Trigonal Cd4Sn3Se2Te5 from first principles

This crystal was modelled from Pb4Sn3Se2Te5 (R3m; itself made from PbTe by substitution) by replacing Pb by Cd.

Method
The geometry is from PBEsol (VASP, 500 eV cutoff) under symmetry constraints. Single-point runs followed with r2SCAN (VASP). Values from the machine-learned potential PET-OMat-S follow a separate relaxation.

Computing times, on virtual CPUs of a shared Intel Xeon server
Method | k-points | One run
PBEsol (VASP) | 8×8×8 | 3.6 min on 12 CPUs
r2SCAN (VASP) | 8×8×8 | 5.3 min on 12 CPUs
PET-OMat-S | n/a | under 1 s on 1 CPU
One run is the wall time to compute the 14-atom cell from scratch, at fixed geometry with those k-points, plus any analysis of its bands, orbitals and charges, which differs between methods.

A machine-learned potential finds that this structure, once disturbed, distorts and gains at least 31 meV per atom. The density of states is a broadened average over interpolated bands, and can be 20% or more from the value at the Fermi level itself.

Properties
Property | PBEsol | PET-OMat-S | r2SCAN
Formation energy (eV/atom) | −0.322 | −0.331 | n/a
Volume per atom (Å³) | 27.28 | 28.99 | n/a
Density of states within 0.4 eV of E_F (states/eV per atom) | 0.20 | n/a | 0.14

It has no band gap in PBEsol.

Stability
At 0 K, PET-OMat-S finds it unstable, with imaginary vibration at the zone centre (down to 38i cm⁻¹).

Structure
Trigonal, R3m (No. 160, hexagonal axes), with a = 4.258 Å, c = 72.990 Å
Se 3a (0, 0, 0.8521), 3a (0, 0, 0.4298)
Sn 3a (0, 0, 0.6459), 3a (0, 0, 0.9268), 3a (0, 0, 0.2077)
Te 3a (0, 0, 0.0047), 3a (0, 0, 0.2864), 3a (0, 0, 0.5674), 3a (0, 0, 0.1414), 3a (0, 0, 0.7181)
Cd 3a (0, 0, 0.4973), 3a (0, 0, 0.7840), 3a (0, 0, 0.0761), 3a (0, 0, 0.3625)